Computed properties of CoAgCu3 (Imm2)

The starting structure is that of Cu (Fm-3m), with 1/5 of the Cu replaced by Ag and 1/5 of the Cu replaced by Co in one ordered arrangement.

The geometry is from PBEsol (VASP, 500 eV cutoff) under symmetry constraints. Values from the machine-learned potential SevenNet-l3i5 follow a separate relaxation.

Computing times, on virtual CPUs of a shared server
Method | k-points | One run
PBEsol (VASP) | 15×15×15 | 3.2 min on 12 CPUs
SevenNet-l3i5 | n/a | under 1 s on 1 CPU
One run is the wall time to compute the 5-atom cell from scratch, at fixed geometry with those k-points, plus any analysis of its bands, orbitals and charges, which differs between methods.

The density of states is a broadened average over interpolated bands, and can be 20% or more from the value at the Fermi level itself. The spins were started parallel, and another order may lie lower.

Property | PBEsol | SevenNet-l3i5
Formation energy (eV/atom) | 0.210 | 0.198
Spin moment per atom (μB) | 0.31 | n/a
Volume per atom (Å³) | 12.29 | 13.07
Bulk modulus (GPa) | n/a | 128
Density of states at E_F (states/eV per atom) | 0.86 | n/a

It has no band gap in PBEsol, and the states at the Fermi level are mainly Co d.

At 0 K, SevenNet-l3i5 finds it unstable, with imaginary vibration in a supercell of 40 atoms (down to 71i cm⁻¹). In PBEsol it is unstable against its elements.

The crystal is orthorhombic, Imm2 (No. 44), with a = 2.586 Å, b = 3.608 Å, c = 13.168 Å. Its sites are Co 2a (0, 0, 0.3892); Cu 2a (0, 0, 0.6093), 2a (0, 0, 0.2032), 2a (0, 0, 0.7985); Ag 2a (0, 0, 0.9998).